Relaxed structures: YGa3

One point defect at a time was put into YGa3: Ga vacancy; Y-on-Ga antisite; Y vacancy. The perfect cell has 24 atoms. Its lattice was held, and the atoms relaxed.

A neutral Ga vacancy in YGa3 (P63/mmc), 24-atom cell, relaxed in PBEsol (GPAW):
23
Lattice="-3.1085 5.384 4.4746 -3.1085 -5.384 4.4746 6.2169 0 4.4746" pbc="T T T"
Ga -1.37 0.847 3.347
Ga 0.049 -1.61 3.365
Ga 1.392 -0.764 5.518
Ga 0.035 1.562 5.513
Y -0.003 -3.616 5.602
Ga -1.402 -0.818 5.577
Ga 4.807 -0.805 5.609
Y -3.136 1.779 5.593
Y 3.084 1.805 5.585
Ga -3.074 -3.797 5.668
Ga -1.738 4.633 5.674
Y 3.131 -1.782 7.831
Ga -0.004 -1.617 7.782
Ga -4.855 0.815 7.834
Ga -1.38 0.804 7.787
Ga 1.387 0.772 7.827
Y 0.012 3.533 7.808
Ga 1.706 -4.579 7.879
Y -3.152 -1.756 7.853
Ga 3.115 3.787 7.874
Ga -1.356 -0.783 10.068
Ga 1.376 -0.806 10.065
Ga -0.01 1.595 10.07

A neutral Y-on-Ga antisite in YGa3 (P63/mmc), 24-atom cell, relaxed in PBEsol (GPAW):
24
Lattice="-3.1085 5.384 4.4746 -3.1085 -5.384 4.4746 6.2169 0 4.4746" pbc="T T T"
Ga 0.051 -1.528 3.306
Ga -1.298 0.808 3.406
Y 1.689 0.975 3.356
Y 0.059 -3.602 5.281
Ga -1.375 -0.859 5.542
Ga -3.113 -3.741 5.573
Ga 1.421 -0.826 5.614
Ga 4.785 -0.761 5.644
Ga 0.018 1.615 5.577
Y -3.163 1.763 5.593
Ga -1.701 4.592 5.61
Y 3.126 1.852 5.905
Ga -1.336 0.701 7.72
Y 3.138 -1.777 7.831
Y -3.234 -1.667 7.815
Ga -0.023 -1.732 7.773
Ga -4.947 0.815 7.762
Y 0.047 3.417 7.846
Ga 1.597 -4.538 7.888
Ga 1.341 0.692 7.899
Ga 3.048 3.876 7.941
Ga 1.34 -0.845 10.046
Ga -1.408 -0.813 10.068
Ga -0.062 1.583 10.09

A neutral Y vacancy in YGa3 (P63/mmc), 24-atom cell, relaxed in PBEsol (GPAW):
{"group": "R32", "cell": {"a": 10.768, "c": 13.424}, "sites": [["Ga", "9d", 0, 0.1911, 0], ["Ga", "9e", 0, 0.4744, 0.5], ["Ga", "18f", 0.0027, 0.1629, 0.3412], ["Ga", "18f", 0.0088, 0.4875, 0.1645], ["Y", "6c", 0, 0, 0.1596], ["Y", "9d", 0, 0.6718, 0]]}
